Crystal record: Mg3Hf4Zr2 (P-1)

Mg3Hf4Zr2 was modelled from MgZr2 (R-3m) by replacing 66.7% of the Zr by Hf in an ordered pattern.

How was it computed?
Structure relaxed by PBEsol in our DFT code. Relaxed separately: the hybrid HSE06 (our DFT code), the machine-learned potential PET-OMAD-S and mBEEF (VASP).

Computing times, on virtual CPUs of a shared AMD EPYC server
Method | k-points | One run
PBEsol (our DFT code) | 6×6×4 | 79 s on 1 CPU
mBEEF (VASP) | 6×6×4 | not given
r2SCAN (our DFT code) | 6×6×4 | 1.7 min on 1 CPU
HSE06 (our DFT code) | 6×6×4 | 81 s on 6 CPUs
PET-OMAD-S | n/a | under 1 s on 1 CPU
One run is the wall time to compute the 9-atom cell from scratch, at fixed geometry with those k-points, plus any analysis of its bands, orbitals and charges, which differs between methods.

HSE06 tends to make a metal's bands too wide and its moments too large, so a GGA is often nearer to measurement. mBEEF is a meta-GGA that was fitted to molecules, solids and adsorption together. The density of states is a broadened average over interpolated bands, and can be 20% or more from the value at the Fermi level itself.

What does the calculation predict?
Property | PBEsol | HSE06 | PET-OMAD-S | mBEEF
Formation energy (eV/atom) | 0.047 | 0.028 | 0.068 | 0.039
Volume per atom (Å³) | 22.23 | 23.06 | 22.20 | 22.33
Bulk modulus (GPa) | 78 | n/a | 66 | n/a
Density of states within 0.4 eV of E_F (states/eV per atom) | 0.74 | 0.46 | n/a | 0.66
Shear modulus (GPa) | 49 | n/a | 30 | n/a
Debye temperature from elasticity (K) | 290 | n/a | 230 | n/a

It has no band gap in PBEsol, and the states at the Fermi level are mainly Hf d and Zr d. It has none in HSE06 either.

What is known of its stability?
At 0 K, PBEsol finds no imaginary vibration at the zone centre. In PBEsol it is unstable against its elements.

Where are the atoms?
The crystal is triclinic (P-1). Its primitive cell in POSCAR format:
Mg3Hf4Zr2
1.0
-4.7631 2.7501 0.001
4.7636 2.7509 0.0026
-1.5891 -0.9219 -7.6359
Mg Hf Zr
3 4 2
Direct
0 0 0
0.3325 0.665 0.0004
0.6675 0.335 0.9996
0.998 0.7814 0.3437
0.333 0.4453 0.3439
0.667 0.5547 0.6561
0.002 0.2186 0.6563
0.6686 0.1164 0.3434
0.3314 0.8836 0.6566